Relaxed structures: Sr2RuNbO6

Biaxial strain was applied to Sr2RuNbO6 in the (001) plane. Positive strain is tensile. The atoms and the rest of the lattice relaxed, so that the only stress is the imposed one.

Sr2RuNbO6 (I4/m), -1.6% biaxial strain in the (001) plane, spin-polarized, relaxed in PBEsol (VASP):
{"group": "I4/m", "cell": {"a": 5.487, "c": 8.041}, "sites": [["Nb", "2b", 0, 0, 0.5], ["O", "4e", 0, 0, 0.2515], ["O", "8h", 0.2104, 0.2873, 0.5], ["Ru", "2a", 0, 0, 0], ["Sr", "4d", 0, 0.5, 0.25]]}

Sr2RuNbO6 (I4/m), -1.6% biaxial strain in the (001) plane, spin-polarized, relaxed in r2SCAN (VASP):
{"group": "I4/m", "cell": {"a": 5.513, "c": 8.126}, "sites": [["Nb", "2b", 0, 0, 0.5], ["O", "4e", 0, 0, 0.2534], ["O", "8h", 0.2081, 0.288, 0.5], ["Ru", "2a", 0, 0, 0], ["Sr", "4d", 0, 0.5, 0.25]]}

Sr2RuNbO6 (I4/m), -0.8% biaxial strain in the (001) plane, spin-polarized, relaxed in PBEsol (VASP):
{"group": "I4/m", "cell": {"a": 5.532, "c": 7.993}, "sites": [["Nb", "2b", 0, 0, 0.5], ["O", "4e", 0, 0, 0.2515], ["O", "8h", 0.2149, 0.2826, 0.5], ["Ru", "2a", 0, 0, 0], ["Sr", "4d", 0, 0.5, 0.25]]}

Sr2RuNbO6 (I4/m), -0.8% biaxial strain in the (001) plane, spin-polarized, relaxed in r2SCAN (VASP):
{"group": "I4/m", "cell": {"a": 5.558, "c": 8.076}, "sites": [["Nb", "2b", 0, 0, 0.5], ["O", "4e", 0, 0, 0.2534], ["O", "8h", 0.2126, 0.2835, 0.5], ["Ru", "2a", 0, 0, 0], ["Sr", "4d", 0, 0.5, 0.25]]}

Sr2RuNbO6 (I4/m), +0.8% biaxial strain in the (001) plane, spin-polarized, relaxed in PBEsol (VASP):
{"group": "I4/m", "cell": {"a": 5.621, "c": 7.907}, "sites": [["Nb", "2b", 0, 0, 0.5], ["O", "4e", 0, 0, 0.2513], ["O", "8h", 0.2237, 0.2734, 0.5], ["Ru", "2a", 0, 0, 0], ["Sr", "4d", 0, 0.5, 0.25]]}

Sr2RuNbO6 (I4/m), +0.8% biaxial strain in the (001) plane, spin-polarized, relaxed in r2SCAN (VASP):
{"group": "I4/m", "cell": {"a": 5.648, "c": 7.961}, "sites": [["Nb", "2b", 0, 0, 0.5], ["O", "4e", 0, 0, 0.2521], ["O", "8h", 0.221, 0.2736, 0.5], ["Ru", "2a", 0, 0, 0], ["Sr", "4d", 0, 0.5, 0.25]]}

Sr2RuNbO6 (I4/m), +1.6% biaxial strain in the (001) plane, spin-polarized, relaxed in PBEsol (VASP):
{"group": "I4/m", "cell": {"a": 5.666, "c": 7.869}, "sites": [["Nb", "2b", 0, 0, 0.5], ["O", "4e", 0, 0, 0.2513], ["O", "8h", 0.2281, 0.2688, 0.5], ["Ru", "2a", 0, 0, 0], ["Sr", "4d", 0, 0.5, 0.25]]}

Sr2RuNbO6 (I4/m), +1.6% biaxial strain in the (001) plane, spin-polarized, relaxed in r2SCAN (VASP):
{"group": "I4/m", "cell": {"a": 5.692, "c": 7.914}, "sites": [["Nb", "2b", 0, 0, 0.5], ["O", "4e", 0, 0, 0.2516], ["O", "8h", 0.2237, 0.27, 0.5], ["Ru", "2a", 0, 0, 0], ["Sr", "4d", 0, 0.5, 0.25]]}

Sr2RuNbO6 (I4/m), +1.6% biaxial strain in the (001) plane, other dimensions held, spin-polarized, relaxed in PBEsol (VASP):
{"group": "I4/m", "cell": {"a": 5.666, "c": 7.948}, "sites": [["Nb", "2b", 0, 0, 0.5], ["O", "4e", 0, 0, 0.2516], ["O", "8h", 0.2264, 0.2701, 0.5], ["Ru", "2a", 0, 0, 0], ["Sr", "4d", 0, 0.5, 0.25]]}

Sr2RuNbO6 (I4/m), +1.6% biaxial strain in the (001) plane, other dimensions held, spin-polarized, relaxed in r2SCAN (VASP):
{"group": "I4/m", "cell": {"a": 5.692, "c": 8.027}, "sites": [["Nb", "2b", 0, 0, 0.5], ["O", "4e", 0, 0, 0.2525], ["O", "8h", 0.2232, 0.2707, 0.5], ["Ru", "2a", 0, 0, 0], ["Sr", "4d", 0, 0.5, 0.25]]}
